Crystal record: Ta2Ir5RuAl4 (I4/mmm)

This crystal was modelled from TaRu3Si2 (P4/mmm) by replacing 83.3% of the Ru by Ir in an ordered pattern, then replacing Si by Al.

How was it computed?
Our DFT code relaxed the cell in r2SCAN, with our DFT code's soft PAW datasets, plane waves to 500 eV, Gaussian smearing of 0.1 eV. A copy was also relaxed with the hybrid HSE06 (our DFT code) and PBEsol (our DFT code).

Computing times, on virtual CPUs of a shared AMD EPYC server
Method | k-points | One run
r2SCAN (our DFT code) | 7×7×7 | 62 s on 1 CPU
r2SCAN (VASP) | 7×7×7 | not given
PBEsol (our DFT code) | 7×7×7 | 44 s on 1 CPU
TM (VASP) | 7×7×7 | not given
HSE06 (our DFT code) | 7×7×7 | 41 s on 12 CPUs
HISS (our DFT code) | 7×7×7 | 51 s on 12 CPUs
One run is the wall time to compute the 12-atom cell from scratch, at fixed geometry with those k-points, plus any analysis of its bands, orbitals and charges, which differs between methods.

HSE06 tends to make a metal's bands too wide and its moments too large, so a GGA is often nearer to measurement. The density of states is a broadened average over interpolated bands, and can be 20% or more from the value at the Fermi level itself.

Where are the atoms?
The crystal is tetragonal (I4/mmm). Its primitive cell in POSCAR format:
Ta2Ir5RuAl4
1.0
-2.9195 2.9195 0
-2.9195 -2.9195 0
2.9195 0 9.9638
Al Ir Ru Ta
4 5 1 2
Direct
0.1736 0.1736 0.3472
0.6736 0.6736 0.3472
0.3264 0.3264 0.6528
0.8264 0.8264 0.6528
0.25 0.75 0.5
0.0954 0.5954 0.1908
0.5953 0.0953 0.1907
0.4046 0.9046 0.8092
0.9047 0.4047 0.8093
0.75 0.25 0.5
0 0 0
0.5 0.5 0

What is known of its stability?
At 0 K, PBEsol finds no imaginary vibration at the zone centre.

What does the calculation predict?
Method | Formation energy (eV/atom) | Volume per atom (Å³) | Density of states within 0.4 eV of E_F (states/eV per atom) | Highest phonon at Γ (cm⁻¹)
r2SCAN | −0.912 | 14.15 | 0.36 | n/a
HSE06 | −1.031 | 14.03 | 0.29 | n/a
PBEsol | −0.818 | 14.05 | 0.39 | 370

It has no band gap in r2SCAN, and the states at the Fermi level are mainly Ta d and Ir d. It has none in HSE06 or HISS either.